Relaxed structures: TiHf2TaSe8

In TiHf2TaSe8, one Se atom in 24 (next to 1 Hf and 2 Ta) was replaced by P, Sb or Te. All runs used one cell of 36 atoms, in which the atoms and the lattice relaxed.

TiHf2TaSe8 (C2/m), relaxed in rVV10:
{"group": "C2/m", "cell": {"a": 13.96, "b": 3.673, "c": 12.761, "beta": 117.42}, "sites": [["Hf", "4i", 0.0002, 0, 0.2536], ["Se", "4i", 0.1268, 0, 0.485], ["Se", "4i", 0.1295, 0, 0.9846], ["Se", "4i", 0.1299, 0.5, 0.7277], ["Se", "4i", 0.1301, 0.5, 0.2282], ["Ta", "2b", 0, 0.5, 0], ["Ti", "2d", 0, 0.5, 0.5]]}

P substituting for Se (next to 1 Hf and 2 Ta) in TiHf2TaSe8 (C2/m), 1 in 24, relaxed in r2SCAN+D3(BJ):
36
Lattice="6.9207 -5.4529 -0.0289 -6.9207 -5.4529 0.0289 -1.1799 -5.4529 -11.1924" pbc="T T T"
Ta -1.277 -10.787 -11.164
Ta -1.277 -7.389 -11.164
Se -3.017 -12.727 -11.009
Se 3.904 -10.902 -11.037
P -2.975 -9.088 -10.971
Se -0.712 -14.541 -8.636
Se -0.707 -10.915 -8.643
Se -0.707 -7.261 -8.643
Hf -2.64 -12.72 -8.369
Hf 4.28 -10.909 -8.398
Hf -2.639 -9.088 -8.385
Se 2.4 -9.088 -8.153
Se -4.533 -10.904 -8.122
Se -4.533 -7.272 -8.122
Se -2.227 -9.088 -5.783
Se 4.689 -7.266 -5.803
Se -2.232 -5.458 -5.775
Ti -4.041 -10.909 -5.6
Ti 2.87 -9.088 -5.601
Ti -4.041 -7.267 -5.6
Se 1.059 -10.898 -5.418
Se -5.869 -9.088 -5.407
Se 1.059 -7.278 -5.418
Se 3.349 -9.088 -3.074
Se 3.341 -5.444 -3.072
Se -3.58 -7.28 -3.043
Hf 1.438 -3.635 -2.859
Hf 1.464 -7.258 -2.826
Hf -5.456 -5.465 -2.797
Se -0.458 -9.088 -2.525
Se -0.472 -5.457 -2.549
Se -0.472 -1.814 -2.549
Se 1.852 -7.252 -0.179
Se -5.069 -5.471 -0.151
Se 1.852 -3.635 -0.193
Ta 0.089 -9.088 -0.005

P substituting for Se (next to 1 Hf and 2 Ta) in TiHf2TaSe8 (C2/m), 1 in 24, relaxed in rVV10:
36
Lattice="6.9595 -5.5234 -0.0523 -6.9595 -5.5234 0.0523 -1.1491 -5.5234 -11.3048" pbc="T T T"
Ta -1.261 -10.922 -11.272
Ta -1.261 -7.49 -11.272
Se 3.943 -11.043 -11.177
Se -3.016 -12.892 -11.125
P -2.982 -9.206 -11.081
Se -0.669 -14.729 -8.708
Se -0.663 -11.056 -8.717
Se -0.663 -7.356 -8.717
Hf -2.627 -12.885 -8.45
Hf 4.332 -11.049 -8.503
Hf -2.629 -9.206 -8.458
Se 2.419 -9.206 -8.26
Se -4.555 -11.044 -8.2
Se -4.555 -7.367 -8.2
Se 4.755 -7.358 -5.869
Se -2.197 -9.206 -5.823
Se -2.205 -5.53 -5.816
Ti 2.908 -9.206 -5.671
Ti -4.044 -11.052 -5.647
Ti -4.044 -7.359 -5.647
Se 1.06 -11.037 -5.49
Se -5.906 -9.206 -5.452
Se 1.06 -7.374 -5.49
Se 3.402 -9.206 -3.109
Se 3.391 -5.513 -3.102
Se -3.569 -7.375 -3.05
Hf 1.486 -7.351 -2.867
Hf 1.453 -3.682 -2.894
Hf -5.474 -5.537 -2.815
Se -0.472 -9.206 -2.56
Se -0.486 -5.53 -2.585
Se -0.486 -1.834 -2.585
Se 1.891 -7.343 -0.177
Se 1.88 -3.682 -0.187
Se -5.068 -5.545 -0.125
Ta 0.114 -9.206 -0.013

Sb substituting for Se (next to 1 Hf and 2 Ta) in TiHf2TaSe8 (C2/m), 1 in 24, relaxed in r2SCAN+D3(BJ):
36
Lattice="6.9604 -5.4546 -0.0153 -6.9604 -5.4546 0.0153 -1.2089 -5.4546 -11.2318" pbc="T T T"
Ta -1.263 -10.861 -11.214
Sb -3.362 -9.091 -11.172
Ta -1.263 -7.321 -11.214
Se -3.064 -12.743 -11.03
Se 3.896 -10.894 -11.045
Se -0.728 -14.546 -8.681
Se -0.723 -10.921 -8.689
Se -0.723 -7.261 -8.689
Hf -2.656 -12.734 -8.383
Hf -2.656 -5.448 -8.383
Hf -2.622 -9.091 -8.326
Se 2.418 -9.091 -8.169
Se -4.536 -10.903 -8.135
Se -4.536 -7.279 -8.135
Se -2.232 -9.091 -5.763
Se 4.713 -7.272 -5.81
Se -2.247 -5.456 -5.794
Ti -4.06 -10.919 -5.612
Ti 2.882 -9.091 -5.604
Ti -4.06 -7.263 -5.612
Se 1.074 -10.904 -5.439
Se -5.883 -9.091 -5.428
Se 1.074 -7.278 -5.439
Se 3.351 -9.091 -3.093
Se -3.609 -7.274 -3.051
Se 3.351 -5.453 -3.066
Hf 1.454 -3.636 -2.866
Hf 1.459 -7.255 -2.84
Hf -5.502 -5.473 -2.825
Se -0.459 -5.459 -2.573
Se -0.459 -1.814 -2.573
Se -0.461 -9.091 -2.537
Se 1.853 -7.264 -0.191
Se -5.107 -5.463 -0.176
Se 1.831 -3.636 -0.193
Ta 0.049 -9.091 -0.019

Sb substituting for Se (next to 1 Hf and 2 Ta) in TiHf2TaSe8 (C2/m), 1 in 24, relaxed in rVV10:
36
Lattice="7.0043 -5.5202 -0.0342 -7.0043 -5.5202 0.0342 -1.1863 -5.5202 -11.3494" pbc="T T T"
Ta -1.235 -10.994 -11.325
Sb -3.375 -9.2 -11.287
Ta -1.235 -7.407 -11.325
Se 3.925 -11.03 -11.183
Se -3.079 -12.89 -11.149
Se -0.689 -14.72 -8.76
Se -0.677 -11.056 -8.765
Se -0.677 -7.345 -8.765
Hf -2.649 -12.89 -8.463
Hf -2.649 -5.511 -8.463
Hf -2.603 -9.2 -8.396
Se 2.435 -9.2 -8.278
Se -4.56 -11.029 -8.22
Se -4.56 -7.371 -8.22
Se 4.779 -7.359 -5.874
Se -2.204 -9.2 -5.803
Se -2.225 -5.522 -5.839
Ti -4.069 -11.053 -5.665
Ti 2.91 -9.2 -5.671
Ti -4.069 -7.348 -5.665
Se 1.07 -11.035 -5.515
Se -5.928 -9.2 -5.482
Se 1.07 -7.365 -5.515
Se 3.396 -9.2 -3.132
Se -3.605 -7.361 -3.064
Se 3.399 -5.52 -3.098
Hf 1.469 -7.339 -2.881
Hf 1.47 -3.68 -2.907
Hf -5.535 -5.542 -2.847
Se -0.484 -9.2 -2.576
Se -0.478 -5.523 -2.609
Se -0.478 -1.837 -2.609
Se 1.889 -7.352 -0.191
Se -5.116 -5.528 -0.157
Se 1.87 -3.68 -0.191
Ta 0.046 -9.2 -0.025

Te substituting for Se (next to 1 Hf and 2 Ta) in TiHf2TaSe8 (C2/m), 1 in 24, relaxed in r2SCAN+D3(BJ):
36
Lattice="6.9864 -5.4536 -0.0028 -6.9864 -5.4536 0.0028 -1.2336 -5.4536 -11.2471" pbc="T T T"
Te -3.324 -9.089 -11.148
Se -3.096 -12.745 -11.047
Se 3.89 -10.888 -11.049
Se -0.749 -14.543 -8.702
Se -0.757 -10.906 -8.711
Se -0.757 -7.272 -8.711
Hf -2.678 -12.731 -8.385
Hf -2.678 -5.448 -8.385
Hf -2.667 -9.089 -8.333
Se 2.415 -9.089 -8.173
Se -4.567 -10.911 -8.144
Se -4.567 -7.268 -8.144
Se -2.267 -9.089 -5.77
Se 4.712 -7.274 -5.807
Se -2.274 -5.451 -5.804
Ti -4.096 -10.912 -5.614
Ti 2.875 -9.089 -5.622
Ti -4.096 -7.267 -5.614
Se 1.06 -10.907 -5.445
Se -5.918 -9.089 -5.432
Se 1.06 -7.272 -5.445
Se 3.349 -9.089 -3.1
Se -3.633 -7.268 -3.065
Se 3.353 -5.457 -3.068
Hf 1.458 -7.266 -2.856
Hf -5.529 -5.459 -2.853
Hf 1.465 -3.636 -2.852
Se -0.462 -5.459 -2.568
Se -0.462 -1.813 -2.568
Se -0.469 -9.089 -2.549
Se 1.862 -7.273 -0.201
Se -5.125 -5.452 -0.198
Se 1.839 -3.636 -0.188
Ta 0.002 -9.089 -0.01
Ta -0.002 -5.475 -0.007
Ta -0.002 -1.796 -0.007

Te substituting for Se (next to 1 Hf and 2 Ta) in TiHf2TaSe8 (C2/m), 1 in 24, relaxed in rVV10:
36
Lattice="7.0186 -5.523 -0.0296 -7.0186 -5.523 0.0296 -1.1962 -5.523 -11.3624" pbc="T T T"
Te -3.312 -9.205 -11.258
Se -3.095 -12.905 -11.163
Se 3.923 -11.028 -11.192
Se -0.696 -14.728 -8.779
Se -0.701 -11.047 -8.785
Se -0.701 -7.363 -8.785
Hf -2.657 -12.895 -8.458
Hf -2.657 -5.515 -8.458
Hf -2.641 -9.205 -8.403
Se 2.434 -9.205 -8.284
Se -4.578 -11.048 -8.224
Se -4.578 -7.362 -8.224
Se 4.78 -7.367 -5.874
Se -2.231 -9.205 -5.808
Se -2.239 -5.52 -5.844
Ti -4.093 -11.051 -5.661
Ti 2.906 -9.205 -5.692
Ti -4.093 -7.359 -5.661
Se 1.06 -11.046 -5.522
Se -5.949 -9.205 -5.481
Se 1.06 -7.364 -5.522
Se 3.396 -9.205 -3.14
Se -3.616 -7.36 -3.073
Se 3.402 -5.527 -3.103
Hf 1.471 -11.053 -2.899
Hf 1.471 -7.357 -2.899
Hf 1.482 -3.682 -2.894
Se -0.488 -9.205 -2.589
Se -0.478 -5.527 -2.605
Se -0.478 -1.837 -2.605
Se 1.896 -7.367 -0.201
Se -5.123 -5.52 -0.172
Se 1.873 -3.682 -0.187
Ta -0.003 -9.205 -0.013
Ta 0.004 -5.55 -0.003
Ta 0.004 -1.814 -0.003
